Computed properties of In4C2Ge (R3m)

This crystal was modelled from Al4C2Si (R3m; itself made from Al4C3 by substitution) by replacing Si by Ge, then replacing Al by In.

We optimised the atoms and lattice with plane-wave rev-vdW-DF2 in Quantum ESPRESSO, keeping the symmetry.

Computing times, on virtual CPUs of a shared server
Method | k-points | One run
rev-vdW-DF2 (Quantum ESPRESSO) | 13×13×13 | 9.2 min on 16 CPUs
r2SCAN+rVV10 (VASP) | 13×13×13 | not given
One run is the wall time to compute the 7-atom cell from scratch, at fixed geometry with those k-points, plus any analysis of its bands, orbitals and charges, which differs between methods.

A machine-learned potential finds that this structure, once disturbed, distorts and gains at least 53 meV per atom. The density of states is a broadened average over interpolated bands, and can be 20% or more from the value at the Fermi level itself. The formation energy's elemental references include diamond-cubic C.

The crystal is trigonal (R3m). Its primitive cell in extended XYZ format, in Å:
7
Lattice="-3.575 0 0 1.7875 -3.0961 0 1.7875 1.032 13.131" pbc="T T T"
C 0 0 9.331
C 0 -2.064 12.731
In 0 -2.064 8.746
In 0 0 5.792
In 0 -2.064 0.838
In 0 0 11.539
Ge 0 -2.064 3.547

Method | Formation energy (eV/atom) | Volume per atom (Å³) | Density of states at E_F (states/eV per atom)
rev-vdW-DF2 | 0.797 | 20.76 | 0.32

It has no band gap in rev-vdW-DF2.

In rev-vdW-DF2 it is unstable against its elements.